Crystal record: CsCoGeO4 (Pna21)

The starting structure is that of CsFeSiO4 (Pna21), with Fe replaced by Co, and Si replaced by Ge.

VASP relaxed the atoms and the lattice in PBE+U, with PBE PAW potentials (O, Co, Ge_d, Cs_sv), a 520 eV cutoff, Gaussian smearing of 0.05 eV, U = 3.32 eV on Co d and 3×3×4 k-points along the computed cell's own vectors. r2SCAN was run once at that geometry, with no U, from the same starting spins. The spins are collinear and spin–orbit coupling is left out, so no moment has an orbital part. An atom's moment is the part within a sphere round it, so the atoms' moments needn't add up to the cell's. In a test, such moments on V to Ni lay typically 0.2 to 0.4 μB from measured ordered moments. In a test, a search of spin orders like the one below ended with antiparallel spins for three in four known antiferromagnets, and with parallel ones for seven in eight ferromagnets.

Computing times, on virtual CPUs of a shared server
Method | k-points | Work | Runs | Total CPU time
PBE+U (VASP) | 3×3×4 | 1 cell of 28 atoms, relaxed | 20 | 16 h
r2SCAN (VASP) | 3×3×4 | 1 cell of 28 atoms, fixed geometry | 1 | 8.2 h
A total includes any relaxation, mostly from another method's geometry, and further runs for band edges, spin states, other properties or references, whose cells and meshes can differ.

The PBE+U formation energy is against the pure elements, each relaxed by the same method but with no U on Co. It includes the fitted corrections of Wang et al. (2021) that the Materials Project uses: −0.687 eV for each O and −1.638 eV for each Co. In a test on known compounds, such values lay typically 0.05 eV per atom from measured enthalpies, and over 0.18 in one case of ten. It doesn't show whether the crystal is stable against other compounds.

The crystal is orthorhombic (Pna21). Its 28-atom cell in POSCAR format:
CsCoGeO4
1.0
9.6791 0 0
0 9.7071 0
0 0 5.5754
O Co Ge Cs
16 4 4 4
Direct
0.5112 0.3834 0.0023
0.4888 0.6166 0.5023
0.9888 0.8834 0.5023
0.0112 0.1166 0.0023
0.7356 0.5533 0.7854
0.2644 0.4467 0.2854
0.7644 0.0533 0.2854
0.2356 0.9467 0.7854
0.7553 0.462 0.271
0.2447 0.538 0.771
0.7447 0.962 0.771
0.2553 0.038 0.271
0.7673 0.2647 0.8648
0.2327 0.7353 0.3648
0.7327 0.7647 0.3648
0.2673 0.2353 0.8648
0.8241 0.0931 0.9752
0.1759 0.9069 0.4752
0.6759 0.5931 0.4752
0.3241 0.4069 0.9752
0.6905 0.4163 0.9818
0.3095 0.5837 0.4818
0.8095 0.9163 0.4818
0.1905 0.0837 0.9818
0.0047 0.3009 0.4915
0.9953 0.6991 0.9915
0.4953 0.8009 0.9915
0.5047 0.1991 0.4915

Spin moments in μB, in the same order of atoms:
PBE+U: 0.17 −0.17 −0.17 0.17 −0.15 0.15 0.15 −0.15 −0.15 0.15 0.15 −0.15 0.16 −0.16 −0.16 0.16 3.03 −3.03 −3.03 3.03 0.01 −0.01 −0.01 0.01 0.00 0.00 0.00 0.00
r2SCAN: 0.19 −0.19 −0.19 0.19 −0.17 0.17 0.17 −0.17 −0.17 0.17 0.17 −0.17 0.18 −0.18 −0.18 0.18 2.98 −2.98 −2.98 2.98 0.01 −0.01 −0.01 0.01 0.00 0.00 0.00 0.00

Net spin moment of the 28-atom cell: PBE+U gives 0.00 μB, r2SCAN gives 0.00 μB
Formation energy: PBE+U gives −1.841 eV/atom
Volume: PBE+U gives 18.71 Å³ per atom

In PBE+U the state given has antiparallel spins that cancel, and a gap at the computed k-points. Its spins started with sizes of 0.6 μB on Co. The crystal was first relaxed from a start with parallel spins, and two other patterns of signs were then tried at that geometry. The lower lay 10 meV per atom of Co below the first state, so it was relaxed in its turn and is the one given. The first had parallel spins, with a net moment of 16.00 μB for this cell. An order that wasn't tried may lie lower. The relaxation kept the symmetry of the atoms and their starting spins. Any distortions of under 0.02 Å were then averaged out.